Relaxed structures: ThPt2Ge2

Biaxial strain was applied to ThPt2Ge2 in the (001) plane. Positive strain is tensile. Indices refer to the conventional cell of the ordered crystal (P4/nmm). The atoms and the rest of the lattice relaxed, so that the only stress is the imposed one.

ThPt2Ge2 (P4/nmm), unstable to distortion according to a learned potential, relaxed in r2SCAN:
{"group": "P4/nmm", "origin": 2, "cell": {"a": 4.387, "c": 9.901}, "sites": [["Ge", "2b", 0.25, 0.75, 0.5], ["Ge", "2c", 0.25, 0.25, 0.8685], ["Pt", "2a", 0.25, 0.75, 0], ["Pt", "2c", 0.25, 0.25, 0.6206], ["Th", "2c", 0.25, 0.25, 0.2452]]}

ThPt2Ge2 (P4/nmm), unstable to distortion according to a learned potential, relaxed in PBEsol:
{"group": "P4/nmm", "origin": 2, "cell": {"a": 4.353, "c": 9.861}, "sites": [["Ge", "2b", 0.25, 0.75, 0.5], ["Ge", "2c", 0.25, 0.25, 0.8684], ["Pt", "2a", 0.25, 0.75, 0], ["Pt", "2c", 0.25, 0.25, 0.6215], ["Th", "2c", 0.25, 0.25, 0.2465]]}

ThPt2Ge2 (P4/nmm), unstable to distortion according to a learned potential, relaxed in r2SCAN+D3(BJ):
{"group": "P4/nmm", "origin": 2, "cell": {"a": 4.361, "c": 9.882}, "sites": [["Ge", "2b", 0.25, 0.75, 0.5], ["Ge", "2c", 0.25, 0.25, 0.868], ["Pt", "2a", 0.25, 0.75, 0], ["Pt", "2c", 0.25, 0.25, 0.621], ["Th", "2c", 0.25, 0.25, 0.2455]]}

ThPt2Ge2 (P4/nmm), -1% biaxial strain in the (001) plane, relaxed in r2SCAN:
{"group": "P4/nmm", "origin": 2, "cell": {"a": 4.344, "c": 10.028}, "sites": [["Ge", "2b", 0.25, 0.75, 0.5], ["Ge", "2c", 0.25, 0.25, 0.8676], ["Pt", "2a", 0.25, 0.75, 0], ["Pt", "2c", 0.25, 0.25, 0.6227], ["Th", "2c", 0.25, 0.25, 0.2451]]}

ThPt2Ge2 (P4/nmm), -1% biaxial strain in the (001) plane, relaxed in PBEsol:
{"group": "P4/nmm", "origin": 2, "cell": {"a": 4.309, "c": 9.997}, "sites": [["Ge", "2b", 0.25, 0.75, 0.5], ["Ge", "2c", 0.25, 0.25, 0.8674], ["Pt", "2a", 0.25, 0.75, 0], ["Pt", "2c", 0.25, 0.25, 0.6238], ["Th", "2c", 0.25, 0.25, 0.2463]]}

ThPt2Ge2 (P4/nmm), -1% biaxial strain in the (001) plane, relaxed in r2SCAN+D3(BJ):
{"group": "P4/nmm", "origin": 2, "cell": {"a": 4.318, "c": 10.005}, "sites": [["Ge", "2b", 0.25, 0.75, 0.5], ["Ge", "2c", 0.25, 0.25, 0.8675], ["Pt", "2a", 0.25, 0.75, 0], ["Pt", "2c", 0.25, 0.25, 0.6233], ["Th", "2c", 0.25, 0.25, 0.2453]]}

ThPt2Ge2 (P4/nmm), +1% biaxial strain in the (001) plane, relaxed in r2SCAN:
{"group": "P4/nmm", "origin": 2, "cell": {"a": 4.432, "c": 9.78}, "sites": [["Ge", "2b", 0.25, 0.75, 0.5], ["Ge", "2c", 0.25, 0.25, 0.8695], ["Pt", "2a", 0.25, 0.75, 0], ["Pt", "2c", 0.25, 0.25, 0.6186], ["Th", "2c", 0.25, 0.25, 0.2452]]}

ThPt2Ge2 (P4/nmm), +1% biaxial strain in the (001) plane, relaxed in PBEsol:
{"group": "P4/nmm", "origin": 2, "cell": {"a": 4.396, "c": 9.74}, "sites": [["Ge", "2b", 0.25, 0.75, 0.5], ["Ge", "2c", 0.25, 0.25, 0.8694], ["Pt", "2a", 0.25, 0.75, 0], ["Pt", "2c", 0.25, 0.25, 0.6195], ["Th", "2c", 0.25, 0.25, 0.2465]]}

ThPt2Ge2 (P4/nmm), +1% biaxial strain in the (001) plane, relaxed in r2SCAN+D3(BJ):
{"group": "P4/nmm", "origin": 2, "cell": {"a": 4.405, "c": 9.763}, "sites": [["Ge", "2b", 0.25, 0.75, 0.5], ["Ge", "2c", 0.25, 0.25, 0.8689], ["Pt", "2a", 0.25, 0.75, 0], ["Pt", "2c", 0.25, 0.25, 0.6188], ["Th", "2c", 0.25, 0.25, 0.2455]]}

ThPt2Ge2 (P4/nmm), +2% biaxial strain in the (001) plane, relaxed in r2SCAN:
{"group": "P4/nmm", "origin": 2, "cell": {"a": 4.476, "c": 9.671}, "sites": [["Ge", "2b", 0.25, 0.75, 0.5], ["Ge", "2c", 0.25, 0.25, 0.8704], ["Pt", "2a", 0.25, 0.75, 0], ["Pt", "2c", 0.25, 0.25, 0.6166], ["Th", "2c", 0.25, 0.25, 0.2452]]}

ThPt2Ge2 (P4/nmm), +2% biaxial strain in the (001) plane, relaxed in PBEsol:
{"group": "P4/nmm", "origin": 2, "cell": {"a": 4.44, "c": 9.627}, "sites": [["Ge", "2b", 0.25, 0.75, 0.5], ["Ge", "2c", 0.25, 0.25, 0.8705], ["Pt", "2a", 0.25, 0.75, 0], ["Pt", "2c", 0.25, 0.25, 0.6177], ["Th", "2c", 0.25, 0.25, 0.2465]]}

ThPt2Ge2 (P4/nmm), +2% biaxial strain in the (001) plane, relaxed in r2SCAN+D3(BJ):
{"group": "P4/nmm", "origin": 2, "cell": {"a": 4.448, "c": 9.65}, "sites": [["Ge", "2b", 0.25, 0.75, 0.5], ["Ge", "2c", 0.25, 0.25, 0.8699], ["Pt", "2a", 0.25, 0.75, 0], ["Pt", "2c", 0.25, 0.25, 0.6169], ["Th", "2c", 0.25, 0.25, 0.2455]]}

ThPt2Ge2 (P4/nmm), +2% biaxial strain in the (001) plane, other dimensions held, relaxed in r2SCAN:
{"group": "P4/nmm", "origin": 2, "cell": {"a": 4.476, "c": 9.898}, "sites": [["Ge", "2b", 0.25, 0.75, 0.5], ["Ge", "2c", 0.25, 0.25, 0.8697], ["Pt", "2a", 0.25, 0.75, 0], ["Pt", "2c", 0.25, 0.25, 0.6186], ["Th", "2c", 0.25, 0.25, 0.2433]]}

ThPt2Ge2 (P4/nmm), +2% biaxial strain in the (001) plane, other dimensions held, relaxed in PBEsol:
{"group": "P4/nmm", "origin": 2, "cell": {"a": 4.44, "c": 9.862}, "sites": [["Ge", "2b", 0.25, 0.75, 0.5], ["Ge", "2c", 0.25, 0.25, 0.8697], ["Pt", "2a", 0.25, 0.75, 0], ["Pt", "2c", 0.25, 0.25, 0.6197], ["Th", "2c", 0.25, 0.25, 0.2449]]}

ThPt2Ge2 (P4/nmm), +2% biaxial strain in the (001) plane, other dimensions held, relaxed in r2SCAN+D3(BJ):
{"group": "P4/nmm", "origin": 2, "cell": {"a": 4.448, "c": 9.88}, "sites": [["Ge", "2b", 0.25, 0.75, 0.5], ["Ge", "2c", 0.25, 0.25, 0.8691], ["Pt", "2a", 0.25, 0.75, 0], ["Pt", "2c", 0.25, 0.25, 0.6189], ["Th", "2c", 0.25, 0.25, 0.2438]]}
